Relaxed structures: LaNi2GeN

One point defect at a time was put into LaNi2GeN: N vacancy; Ni vacancy; Ge vacancy. The perfect cell has 30 atoms. Its lattice was held, and the atoms relaxed.

LaNi2GeN (C2/c), relaxed in r2SCAN:
{"group": "C2/c", "cell": {"a": 3.681, "b": 11.35, "c": 6.987, "beta": 90.0}, "sites": [["Ge", "4e", 0, 0.2689, 0.75], ["La", "4e", 0, 0.4608, 0.25], ["N", "4a", 0, 0, 0], ["Ni", "8f", 0.0002, 0.167, 0.0532]]}

LaNi2GeN (started in C2/c), relaxed in PBEsol:
{"group": "Cmcm", "cell": {"a": 3.658, "b": 11.209, "c": 6.95}, "sites": [["Ge", "4c", 0, 0.2687, 0.75], ["La", "4c", 0, 0.4606, 0.25], ["N", "4a", 0, 0, 0], ["Ni", "8f", 0, 0.1663, 0.0529]]}

A neutral N vacancy in LaNi2GeN (C2/c), 30-atom cell, relaxed in r2SCAN:
{"group": "P-1", "cell": {"a": 7.897, "b": 7.918, "c": 7.918, "alpha": 91.57, "beta": 108.97, "gamma": 108.97}, "sites": [["Ge", "2i", 0.2487, 0.3515, 0.8164], ["Ge", "2i", 0.2513, 0.6833, 0.1442], ["Ge", "2i", 0.2538, 0.023, 0.4849], ["La", "2i", 0.2483, 0.622, 0.5455], ["La", "2i", 0.2537, 0.9553, 0.8738], ["La", "2i", 0.2586, 0.2976, 0.219], ["N", "1h", 0.5, 0.5, 0.5], ["N", "2i", 0.0022, 0.3305, 0.3306], ["N", "2i", 0.4932, 0.8371, 0.8346], ["Ni", "2i", 0.0525, 0.5212, 0.8527], ["Ni", "2i", 0.0542, 0.1822, 0.5155], ["Ni", "2i", 0.0651, 0.8267, 0.2171], ["Ni", "2i", 0.4397, 0.9795, 0.3121], ["Ni", "2i", 0.4466, 0.3147, 0.6544], ["Ni", "2i", 0.4484, 0.647, 0.9829]]}

A neutral N vacancy in LaNi2GeN (C2/c), 30-atom cell, relaxed in PBEsol:
{"group": "P-1", "cell": {"a": 7.843, "b": 7.843, "c": 7.854, "alpha": 109.02, "beta": 109.02, "gamma": 91.22}, "sites": [["Ge", "2i", 0.0229, 0.4855, 0.254], ["Ge", "2i", 0.3167, 0.8553, 0.7487], ["Ge", "2i", 0.3509, 0.8164, 0.2484], ["La", "2i", 0.0438, 0.126, 0.7471], ["La", "2i", 0.2967, 0.2169, 0.2574], ["La", "2i", 0.3776, 0.4551, 0.7517], ["N", "1h", 0.5, 0.5, 0.5], ["N", "2i", 0.1634, 0.165, 0.5071], ["N", "2i", 0.3308, 0.3309, 0.0021], ["Ni", "2i", 0.0191, 0.6886, 0.5595], ["Ni", "2i", 0.1699, 0.7863, 0.9355], ["Ni", "2i", 0.1829, 0.5146, 0.0537], ["Ni", "2i", 0.3164, 0.653, 0.4471], ["Ni", "2i", 0.3525, 0.0177, 0.5519], ["Ni", "2i", 0.4784, 0.1482, 0.9477]]}

A neutral Ni vacancy in LaNi2GeN (C2/c), 30-atom cell, relaxed in r2SCAN:
29
Lattice="5.5217 -5.6752 0 -5.5217 -5.6752 0 3.6811 0 -6.9868" pbc="T T T"
N 1.853 -5.68 -6.979
Ni 3.63 -9.466 -6.608
Ni 1.888 -3.787 -6.611
La 7.333 -6.125 -5.255
Ge 1.826 -8.722 -5.248
La 0.008 -6.095 -5.218
La 3.699 -6.119 -5.248
Ge 0 -3.068 -5.227
Ge 3.693 -3.038 -5.248
Ni 5.51 -3.756 -3.886
Ni 3.696 -9.454 -3.849
Ni 1.84 -3.759 -3.844
N -1.823 -5.653 -3.488
N 1.842 -5.664 -3.49
N 5.504 -5.62 -3.495
Ni 1.852 -7.577 -3.132
Ni -1.837 -7.529 -3.124
Ni -0.016 -1.838 -3.128
Ge -0.013 -8.304 -1.751
Ge 3.698 -8.312 -1.755
Ge 1.836 -2.562 -1.776
La -3.68 -5.211 -1.734
La 0.067 -5.218 -1.68
La 3.616 -5.21 -1.692
Ni 1.842 -7.72 -0.389
Ni -1.824 -7.543 -0.387
Ni -0.017 -1.863 -0.394
N 1.846 -5.895 -0.055
N 5.508 -5.675 -0.003

A neutral Ni vacancy in LaNi2GeN (C2/c), 30-atom cell, relaxed in PBEsol:
29
Lattice="5.4868 -5.6045 0 -5.4868 -5.6045 0 3.6579 0 -6.9498" pbc="T T T"
N 1.842 -5.607 -6.942
Ni 3.611 -9.353 -6.573
Ni 1.874 -3.747 -6.579
Ge 1.793 -8.617 -5.236
La 3.677 -6.052 -5.219
La 7.288 -6.055 -5.225
La 0.006 -6.016 -5.189
Ge 0.003 -3.027 -5.197
Ge 3.689 -3.005 -5.235
Ni 5.474 -3.721 -3.856
Ni 3.663 -9.343 -3.833
Ni 1.839 -3.719 -3.821
N -1.817 -5.586 -3.473
N 1.832 -5.594 -3.476
N 5.472 -5.559 -3.473
Ni 1.835 -7.474 -3.125
Ni -1.827 -7.436 -3.112
Ni -0.009 -1.816 -3.107
Ge -0.009 -8.202 -1.742
Ge 3.668 -8.209 -1.749
La -3.656 -5.147 -1.725
La 0.064 -5.149 -1.675
La 3.595 -5.145 -1.682
Ge 1.828 -2.548 -1.736
Ni 1.831 -7.607 -0.382
Ni -1.808 -7.439 -0.383
Ni -0.023 -1.832 -0.389
N 1.831 -5.788 -0.05
N 5.474 -5.602 -0.002

A neutral Ge vacancy in LaNi2GeN (C2/c), 30-atom cell, relaxed in r2SCAN:
{"group": "C2", "cell": {"a": 11.043, "b": 11.35, "c": 7.897, "beta": 117.78}, "sites": [["Ge", "2a", 0, 0.0189, 0], ["Ge", "4c", 0.1622, 0.481, 0.4983], ["Ge", "4c", 0.1632, 0.519, 0.9963], ["La", "2a", 0, 0.2895, 0], ["La", "2b", 0, 0.7263, 0.5], ["La", "4c", 0.1645, 0.2031, 0.501], ["La", "4c", 0.166, 0.7904, 0.9982], ["N", "4c", 0.0803, 0.2428, 0.7437], ["N", "4c", 0.0811, 0.7531, 0.2489], ["N", "4c", 0.2487, 0.7529, 0.7479], ["Ni", "4c", 0.065, 0.5856, 0.1982], ["Ni", "4c", 0.0655, 0.4119, 0.6965], ["Ni", "4c", 0.1107, 0.0851, 0.8289], ["Ni", "4c", 0.113, 0.9156, 0.2947], ["Ni", "4c", 0.2366, 0.0858, 0.2035], ["Ni", "4c", 0.25, 0.4157, 0.2935]]}

A neutral Ge vacancy in LaNi2GeN (C2/c), 30-atom cell, relaxed in PBEsol:
{"group": "C2", "cell": {"a": 10.974, "b": 11.209, "c": 7.854, "beta": 117.76}, "sites": [["Ge", "2a", 0, 0.0192, 0], ["Ge", "4c", 0.1627, 0.481, 0.4989], ["Ge", "4c", 0.1634, 0.5189, 0.9966], ["La", "2a", 0, 0.29, 0], ["La", "2b", 0, 0.7252, 0.5], ["La", "4c", 0.1642, 0.2031, 0.5006], ["La", "4c", 0.1666, 0.7909, 0.9997], ["N", "4c", 0.0801, 0.2429, 0.7434], ["N", "4c", 0.0808, 0.7531, 0.2485], ["N", "4c", 0.249, 0.7527, 0.7487], ["Ni", "4c", 0.0654, 0.5864, 0.1986], ["Ni", "4c", 0.0656, 0.4114, 0.6972], ["Ni", "4c", 0.109, 0.0837, 0.8236], ["Ni", "4c", 0.11, 0.9158, 0.2973], ["Ni", "4c", 0.236, 0.0865, 0.2024], ["Ni", "4c", 0.2456, 0.9159, 0.7038]]}
